Relaxed structures: KAgF4

One point defect at a time was put into KAgF4: K vacancy; Ag vacancy; Ag interstitial. The perfect cell has 24 atoms. Its lattice was held, and the atoms relaxed.

KAgF4 (I4/mcm), relaxed in PBEsol (our DFT code):
{"group": "I4/mcm", "cell": {"a": 5.906, "c": 11.514}, "sites": [["Ag", "4d", 0, 0.5, 0], ["F", "16l", 0.1647, 0.3353, 0.384], ["K", "4a", 0, 0, 0.25]]}

KAgF4 (I4/mcm), relaxed in PBEsol+D3(BJ) (SIESTA):
{"group": "I4/mcm", "cell": {"a": 5.685, "c": 11.631}, "sites": [["Ag", "4d", 0, 0.5, 0], ["F", "16l", 0.175, 0.325, 0.385], ["K", "4a", 0, 0, 0.25]]}

A neutral K vacancy in KAgF4 (I4/mcm), 24-atom cell, spin-polarized, relaxed in PBEsol (our DFT code):
23
Lattice="-2.9531 -2.9531 -5.7571 -2.9531 -2.9531 5.7571 -5.9062 5.9062 0" pbc="T T T"
F -4.142 -1.152 -4.775
F -7.571 1.022 -4.803
K -5.95 -0.048 -2.881
F -2.086 -0.619 -1.631
F -8.244 -0.835 -1.542
F -4.03 1.192 -1.084
F -7.052 1.769 -0.998
F -4.879 -1.659 -0.945
F -10.135 1.067 -0.923
Ag -2.943 -0.023 -0.059
Ag -5.946 -2.92 0.022
Ag -5.872 2.913 -0.025
Ag -8.88 0.012 0.052
F -1.895 -1.27 0.932
F -7.658 -1.082 1.061
F -3.802 0.626 1.523
F -5.145 -2.279 1.629
F -9.463 0.856 1.636
F -6.533 2.127 1.582
K -2.82 -2.821 2.879
K -5.977 -0.07 2.874
F -8.171 0.767 4.133
F -3.773 -0.612 4.162

A neutral Ag vacancy in KAgF4 (I4/mcm), 24-atom cell, spin-polarized, relaxed in PBEsol (our DFT code):
{"group": "Cmmm", "cell": {"a": 8.353, "b": 11.514, "c": 8.353}, "sites": [["Ag", "2a", 0, 0, 0], ["Ag", "2b", 0, 0.5, 0], ["Ag", "2d", 0, 0, 0.5], ["F", "8n", 0, 0.1146, 0.3322], ["F", "8n", 0, 0.3811, 0.1604], ["F", "8p", 0.1638, 0.1164, 0], ["F", "8q", 0.2327, 0.4153, 0.5], ["K", "8m", 0.25, 0.25, 0.2494]]}

A neutral Ag vacancy in KAgF4 (I4/mcm), 24-atom cell, spin-polarized, relaxed in r2SCAN (our DFT code):
{"group": "Cmmm", "cell": {"a": 8.238, "b": 11.633, "c": 8.238}, "sites": [["Ag", "2a", 0, 0, 0], ["Ag", "2b", 0, 0.5, 0], ["Ag", "2d", 0, 0, 0.5], ["F", "8n", 0, 0.1126, 0.3288], ["F", "8n", 0, 0.3817, 0.1628], ["F", "8p", 0.1666, 0.1154, 0], ["F", "8q", 0.232, 0.416, 0.5], ["K", "8m", 0.25, 0.25, 0.2493]]}

A neutral Ag vacancy in KAgF4 (I4/mcm), 24-atom cell, spin-polarized, relaxed in PBEsol+D3(BJ) (SIESTA):
{"group": "Cmmm", "cell": {"a": 8.04, "b": 11.631, "c": 8.04}, "sites": [["Ag", "2a", 0, 0, 0], ["Ag", "2b", 0, 0.5, 0], ["Ag", "2d", 0, 0, 0.5], ["F", "8n", 0, 0.1156, 0.3248], ["F", "8n", 0, 0.381, 0.1683], ["F", "8p", 0.1735, 0.1159, 0], ["F", "8q", 0.2054, 0.4173, 0.5], ["K", "8m", 0.25, 0.25, 0.2541]]}

A neutral Ag interstitial in KAgF4 (I4/mcm), 24-atom cell, spin-polarized, relaxed in PBEsol (our DFT code):
{"group": "C2/m", "cell": {"a": 8.353, "b": 11.514, "c": 8.353, "beta": 90.0}, "sites": [["Ag", "2c", 0, 0, 0.5], ["Ag", "4i", 0.2374, 0.5, 0.2423], ["Ag", "4i", 0.2484, 0.5, 0.767], ["F", "8j", 0.0684, 0.3839, 0.242], ["F", "8j", 0.0917, 0.117, 0.7384], ["F", "8j", 0.237, 0.1168, 0.405], ["F", "8j", 0.2474, 0.3835, 0.9347], ["K", "4g", 0, 0.2451, 0], ["K", "4h", 0, 0.2726, 0.5]]}

A neutral Ag interstitial in KAgF4 (I4/mcm), 24-atom cell, spin-polarized, relaxed in r2SCAN (our DFT code):
{"group": "C2/m", "cell": {"a": 8.238, "b": 11.633, "c": 8.238, "beta": 90.0}, "sites": [["Ag", "2c", 0, 0, 0.5], ["Ag", "4i", 0.2351, 0.5, 0.2395], ["Ag", "4i", 0.2435, 0.5, 0.7679], ["F", "8j", 0.0629, 0.3851, 0.2418], ["F", "8j", 0.0912, 0.1163, 0.741], ["F", "8j", 0.2403, 0.1162, 0.4064], ["F", "8j", 0.2453, 0.3848, 0.9387], ["K", "4g", 0, 0.2437, 0], ["K", "4h", 0, 0.2685, 0.5]]}

A neutral Ag interstitial in KAgF4 (I4/mcm), 24-atom cell, spin-polarized, relaxed in PBEsol+D3(BJ) (SIESTA) (doubtful):
{"group": "C2/m", "cell": {"a": 8.04, "b": 11.631, "c": 8.04, "beta": 90.0}, "sites": [["Ag", "2c", 0, 0, 0.5], ["Ag", "4i", 0.2336, 0.5, 0.2369], ["Ag", "4i", 0.24, 0.5, 0.7692], ["F", "8j", 0.0538, 0.3848, 0.2423], ["F", "8j", 0.0849, 0.117, 0.7421], ["F", "8j", 0.2423, 0.1167, 0.4115], ["F", "8j", 0.2457, 0.3846, 0.9465], ["K", "4g", 0, 0.2438, 0], ["K", "4h", 0, 0.2666, 0.5]]}
